Relaxed structures: Hf2Nb2Mo2C5

Biaxial strain was applied to Hf2Nb2Mo2C5 in the (001) plane. Positive strain is tensile. Indices refer to the conventional cell of the ordered crystal (Cm). The atoms and the rest of the lattice relaxed, so that the only stress is the imposed one.

Hf2Nb2Mo2C5 (Cm), relaxed in r2SCAN (VASP):
{"group": "Cm", "cell": {"a": 5.543, "b": 9.384, "c": 5.537, "beta": 110.4}, "sites": [["C", "2a", 0.0031, 0.5, 0.5056], ["C", "4b", 0.0028, 0.3375, 0.9977], ["C", "4b", 0.4997, 0.3336, 0.502], ["Hf", "4b", 0.2522, 0.1716, 0.246], ["Mo", "2a", 0.2355, 0.5, 0.2832], ["Mo", "2a", 0.2786, 0, 0.7322], ["Nb", "4b", 0.2367, 0.3216, 0.7438]]}

Hf2Nb2Mo2C5 (Cm), -1.6% biaxial strain in the (001) plane, relaxed in r2SCAN (VASP):
{"group": "Cm", "cell": {"a": 5.454, "b": 9.234, "c": 5.576, "beta": 109.92}, "sites": [["C", "2a", 0.4969, 0, 0.4944], ["C", "4b", 0.0001, 0.1672, 0.4978], ["C", "4b", 0.4972, 0.162, 0.002], ["Hf", "4b", 0.2492, 0.3293, 0.754], ["Mo", "2a", 0.2257, 0.5, 0.2679], ["Mo", "2a", 0.2624, 0, 0.7191], ["Nb", "4b", 0.261, 0.1771, 0.2555]]}

Hf2Nb2Mo2C5 (Cm), -1.6% biaxial strain in the (001) plane, relaxed in PBEsol (VASP):
{"group": "Cm", "cell": {"a": 5.414, "b": 9.164, "c": 5.539, "beta": 109.95}, "sites": [["C", "2a", 0.4959, 0, 0.4939], ["C", "4b", 0.0004, 0.1663, 0.4972], ["C", "4b", 0.4977, 0.1615, 0.0026], ["Hf", "4b", 0.2497, 0.3296, 0.7531], ["Mo", "2a", 0.2267, 0.5, 0.2673], ["Mo", "2a", 0.2651, 0, 0.7238], ["Nb", "4b", 0.2584, 0.1761, 0.2546]]}

Hf2Nb2Mo2C5 (Cm), -0.8% biaxial strain in the (001) plane, relaxed in r2SCAN (VASP):
{"group": "Cm", "cell": {"a": 5.498, "b": 9.309, "c": 5.556, "beta": 110.16}, "sites": [["C", "2a", 0.0031, 0.5, 0.5056], ["C", "4b", 0.0028, 0.3378, 0.9979], ["C", "4b", 0.4998, 0.3332, 0.5021], ["Hf", "4b", 0.2515, 0.1711, 0.246], ["Mo", "2a", 0.2366, 0.5, 0.282], ["Mo", "2a", 0.2764, 0, 0.7322], ["Nb", "4b", 0.2379, 0.3223, 0.7442]]}

Hf2Nb2Mo2C5 (Cm), -0.8% biaxial strain in the (001) plane, relaxed in PBEsol (VASP):
{"group": "Cm", "cell": {"a": 5.458, "b": 9.239, "c": 5.518, "beta": 110.2}, "sites": [["C", "2a", 0.4958, 0, 0.4939], ["C", "4b", 0.0004, 0.1659, 0.4974], ["C", "4b", 0.4977, 0.1617, 0.0026], ["Hf", "4b", 0.249, 0.3291, 0.7531], ["Mo", "2a", 0.225, 0.5, 0.2673], ["Mo", "2a", 0.2659, 0, 0.7228], ["Nb", "4b", 0.2595, 0.1767, 0.2549]]}

Hf2Nb2Mo2C5 (Cm), +0.8% biaxial strain in the (001) plane, relaxed in r2SCAN (VASP):
{"group": "Cm", "cell": {"a": 5.587, "b": 9.459, "c": 5.519, "beta": 110.63}, "sites": [["C", "2a", 0.4968, 0, 0.4945], ["C", "4b", 0.0004, 0.166, 0.4981], ["C", "4b", 0.4972, 0.1628, 0.0024], ["Hf", "4b", 0.2472, 0.3279, 0.754], ["Mo", "2a", 0.219, 0.5, 0.2675], ["Mo", "2a", 0.2657, 0, 0.7157], ["Nb", "4b", 0.2645, 0.1791, 0.2565]]}

Hf2Nb2Mo2C5 (Cm), +0.8% biaxial strain in the (001) plane, relaxed in PBEsol (VASP):
{"group": "Cm", "cell": {"a": 5.546, "b": 9.388, "c": 5.478, "beta": 110.7}, "sites": [["C", "2a", 0.4957, 0, 0.494], ["C", "4b", 0.0006, 0.1651, 0.4975], ["C", "4b", 0.4976, 0.162, 0.0027], ["Hf", "4b", 0.2476, 0.3282, 0.7531], ["Mo", "2a", 0.2213, 0.5, 0.2674], ["Mo", "2a", 0.2678, 0, 0.7207], ["Nb", "4b", 0.2618, 0.178, 0.2556]]}

Hf2Nb2Mo2C5 (Cm), +1.6% biaxial strain in the (001) plane, relaxed in r2SCAN (VASP):
{"group": "Cm", "cell": {"a": 5.632, "b": 9.534, "c": 5.502, "beta": 110.87}, "sites": [["C", "2a", 0.4968, 0, 0.4946], ["C", "4b", 0.0005, 0.1655, 0.4982], ["C", "4b", 0.4973, 0.163, 0.0026], ["Hf", "4b", 0.2466, 0.3274, 0.7541], ["Mo", "2a", 0.2164, 0.5, 0.2673], ["Mo", "2a", 0.267, 0, 0.7146], ["Nb", "4b", 0.2656, 0.1799, 0.2569]]}

Hf2Nb2Mo2C5 (Cm), +1.6% biaxial strain in the (001) plane, relaxed in PBEsol (VASP):
{"group": "Cm", "cell": {"a": 5.59, "b": 9.463, "c": 5.46, "beta": 110.95}, "sites": [["C", "2a", 0.4956, 0, 0.494], ["C", "4b", 0.0007, 0.1647, 0.4976], ["C", "4b", 0.4976, 0.1622, 0.0028], ["Hf", "4b", 0.247, 0.3278, 0.7532], ["Mo", "2a", 0.2192, 0.5, 0.2674], ["Mo", "2a", 0.2686, 0, 0.7193], ["Nb", "4b", 0.2629, 0.1788, 0.2559]]}

Hf2Nb2Mo2C5 (Cm), +1.6% biaxial strain in the (001) plane, other dimensions held, relaxed in r2SCAN (VASP):
{"group": "Cm", "cell": {"a": 5.632, "b": 9.534, "c": 5.548, "beta": 110.69}, "sites": [["C", "2a", 0.497, 0, 0.4946], ["C", "4b", 0.0004, 0.1656, 0.4982], ["C", "4b", 0.4972, 0.1632, 0.0029], ["Hf", "4b", 0.246, 0.327, 0.754], ["Mo", "2a", 0.216, 0.5, 0.2685], ["Mo", "2a", 0.2659, 0, 0.7119], ["Nb", "4b", 0.2669, 0.1806, 0.2574]]}

Hf2Nb2Mo2C5 (Cm), +1.6% biaxial strain in the (001) plane, other dimensions held, relaxed in PBEsol (VASP):
{"group": "Cm", "cell": {"a": 5.59, "b": 9.463, "c": 5.508, "beta": 110.75}, "sites": [["C", "2a", 0.0041, 0.5, 0.5059], ["C", "4b", 0.0025, 0.3377, 0.997], ["C", "4b", 0.4993, 0.3353, 0.5024], ["Hf", "4b", 0.2535, 0.1727, 0.247], ["Mo", "2a", 0.2315, 0.5, 0.2825], ["Mo", "2a", 0.2817, 0, 0.7318], ["Nb", "4b", 0.2359, 0.3205, 0.7435]]}
